Crystal record: KNi2O3 (C2/m)

The starting structure is that of KPd2O3 (R-3m), with Pd replaced by Ni.

VASP relaxed the atoms and the lattice in PBE+U, with PBE PAW potentials (O, K_sv, Ni_pv), a 520 eV cutoff, Gaussian smearing of 0.05 eV, U = 6.2 eV on Ni d and 5×5×5 k-points along the computed cell's own vectors. r2SCAN was run once at that geometry, with no U, from the same starting spins. The spins are collinear and spin–orbit coupling is left out, so no moment has an orbital part. An atom's moment is the part within a sphere round it, so the atoms' moments needn't add up to the cell's. In a test, such moments on V to Ni lay typically 0.2 to 0.4 μB from measured ordered moments. In a test, a search of spin orders like the one below ended with antiparallel spins for three in four known antiferromagnets, and with parallel ones for seven in eight ferromagnets.

Computing times, on virtual CPUs of a shared Intel Xeon server
Method | k-points | Work | Runs | Total CPU time
PBE+U (VASP) | 5×5×5 | 1 cell of 12 atoms, relaxed | 26 | 34 h
r2SCAN (VASP) | 5×5×5 | 1 cell of 12 atoms, fixed geometry | 1 | 6.1 h
A total includes any relaxation, mostly from another method's geometry, and further runs for band edges, spin states, other properties or references, whose cells and meshes can differ.

The PBE+U formation energy is against the pure elements, each relaxed by the same method but with no U on Ni. It includes the fitted corrections of Wang et al. (2021) that the Materials Project uses: −0.687 eV for each O and −2.541 eV for each Ni. In a test on known compounds, such values lay typically 0.05 eV per atom from measured enthalpies, and over 0.18 in one case of ten. It doesn't show whether the crystal is stable against other compounds.

The crystal is monoclinic, C2/m (No. 12), with a = 10.235 Å, b = 6.100 Å, c = 6.928 Å, β = 119.5°. These and the sites are of the conventional cell, and the computed one has 12 atoms.

Element | Site | Position | Spin moment in PBE+U (μB) | Spin moment in r2SCAN (μB)
O | 8j | 0.1462, 0.2609, 0.1520 | 0.07 | 0.00
O | 4i | 0.1342, 0, 0.8511 | 0.13 | −0.01
K | 4i | 0.1696, 0, 0.4970 | 0.00 | 0.00
Ni | 4e | 1/4, 1/4, 0 | −1.05 | 0.34
Ni | 2b | 0, 1/2, 0 | 1.71 | 0.55
Ni | 2a | 0, 0, 0 | 1.75 | −1.23

Net spin moment of the 12-atom cell: PBE+U gives 2.00 μB, r2SCAN gives 0.00 μB
Formation energy: PBE+U gives −1.141 eV/atom
Volume: PBE+U gives 15.69 Å³ per atom

In PBE+U the state given has antiparallel spins that don't cancel, and a gap at the computed k-points. Its spins started with sizes of 3 μB on Ni. The crystal was first relaxed from a start with parallel spins, and two other patterns of signs were then tried at that geometry. The lower lay 6 meV per atom of Ni below the first state, so it was relaxed in its turn and is the one given. The first had parallel spins, with a net moment of 6.00 μB for this cell. So small a difference leaves the true order open. The same was done from low starting moments on Ni, which ended 28 meV per atom higher, with no moment on Ni. The relaxation kept the symmetry of the atoms and their starting spins. Any distortions of under 0.02 Å were then averaged out. The crystal started in the space group R-3m and ended in C2/m. That change may belong to this one state at 0 K, and need not be seen in a sample. r2SCAN reached another spin state than PBE+U did.